Relaxed structures: MoReS3Se

In MoReS3Se, every Mo atom was replaced by Sn, W or Pt. Each began in the structure of MoReS3Se, and the atoms and the lattice relaxed within its symmetry.

MoReS3Se (P3m1), spin-polarized, unstable to distortion according to a learned potential, relaxed in PBE+D3(BJ):
{"group": "P3m1", "cell": {"a": 3.173, "c": 24.319}, "sites": [["Mo", "1a", 0, 0, 0.1199], ["Mo", "1a", 0, 0, 0.6328], ["Re", "1c", "2/3", "1/3", 0.3784], ["Re", "1c", "2/3", "1/3", 0.8758], ["S", "1a", 0, 0, 0.4398], ["S", "1a", 0, 0, 0.8128], ["S", "1a", 0, 0, 0.9388], ["S", "1c", "2/3", "1/3", 0.0558], ["S", "1c", "2/3", "1/3", 0.1842], ["S", "1c", "2/3", "1/3", 0.6963], ["Se", "1a", 0, 0, 0.3037], ["Se", "1c", "2/3", "1/3", 0.5617]]}

SnReS3Se (P3m1), unstable to distortion according to a learned potential, relaxed in PBE+D3(BJ):
{"group": "P3m1", "cell": {"a": 3.445, "c": 23.65}, "sites": [["Re", "1c", "2/3", "1/3", 0.3756], ["Re", "1c", "2/3", "1/3", 0.8763], ["S", "1a", 0, 0, 0.4336], ["S", "1a", 0, 0, 0.8171], ["S", "1a", 0, 0, 0.9354], ["S", "1c", "2/3", "1/3", 0.0534], ["S", "1c", "2/3", "1/3", 0.1924], ["S", "1c", "2/3", "1/3", 0.6998], ["Se", "1a", 0, 0, 0.309], ["Se", "1c", "2/3", "1/3", 0.5538], ["Sn", "1a", 0, 0, 0.1225], ["Sn", "1a", 0, 0, 0.631]]}

WReS3Se (P3m1), spin-polarized, unstable to distortion according to a learned potential, relaxed in PBE+D3(BJ):
{"group": "P3m1", "cell": {"a": 3.177, "c": 24.441}, "sites": [["Re", "1c", "2/3", "1/3", 0.3792], ["Re", "1c", "2/3", "1/3", 0.8755], ["S", "1a", 0, 0, 0.4401], ["S", "1a", 0, 0, 0.8131], ["S", "1a", 0, 0, 0.9381], ["S", "1c", "2/3", "1/3", 0.0553], ["S", "1c", "2/3", "1/3", 0.1837], ["S", "1c", "2/3", "1/3", 0.6963], ["Se", "1a", 0, 0, 0.3048], ["Se", "1c", "2/3", "1/3", 0.5616], ["W", "1a", 0, 0, 0.1195], ["W", "1a", 0, 0, 0.6327]]}
